Orthorhombic Sc2PbSi from first principles

This crystal was built from Zr2PbSi (Pmn21; itself made from TiSi by substitution) by replacing Zr by Sc.

How was it computed?
We optimised the atoms and lattice with plane-wave PBE in VASP, keeping the symmetry. For comparison we relaxed it with the machine-learned potential PET-OMat-S.

Computing times, on virtual CPUs of a shared server
Method | k-points | One run
PBE (VASP) | 9×5×6 | 4.5 min on 2 CPUs
PET-OMat-S | n/a | under 1 s on 1 CPU
One run is the wall time to compute the 8-atom cell from scratch, at fixed geometry with those k-points, plus any analysis of its bands, orbitals and charges, which differs between methods.

The density of states is a broadened average over interpolated bands, and can be 20% or more from the value at the Fermi level itself.

Where are the atoms?
The crystal is orthorhombic (Pmn21). Its primitive cell in extended XYZ format, in Å:
8
Lattice="3.8691 0 0 0 7.915 0 0 0 5.7625" pbc="T T T"
Si 1.935 2.44 1.005
Si 0 5.475 3.886
Sc 0 0.775 2.091
Sc 1.935 3.536 3.548
Sc 1.935 7.14 4.973
Sc 0 4.379 0.666
Pb 0 1.577 4.881
Pb 1.935 6.338 2

What does the calculation predict?
Property | Method and value
Formation energy (eV/atom) | PBE gives −0.470, PET-OMat-S gives −0.461
Volume per atom (Å³) | PBE gives 22.06, PET-OMat-S gives 22.08
Bulk modulus (GPa) | PET-OMat-S gives 69
Density of states at E_F (states/eV per atom) | PBE gives 0.59

It has no band gap in PBE, and the states at the Fermi level are mainly Sc d.

What is known of its stability?
At 0 K, PET-OMat-S finds no imaginary vibration in a supercell of 32 atoms.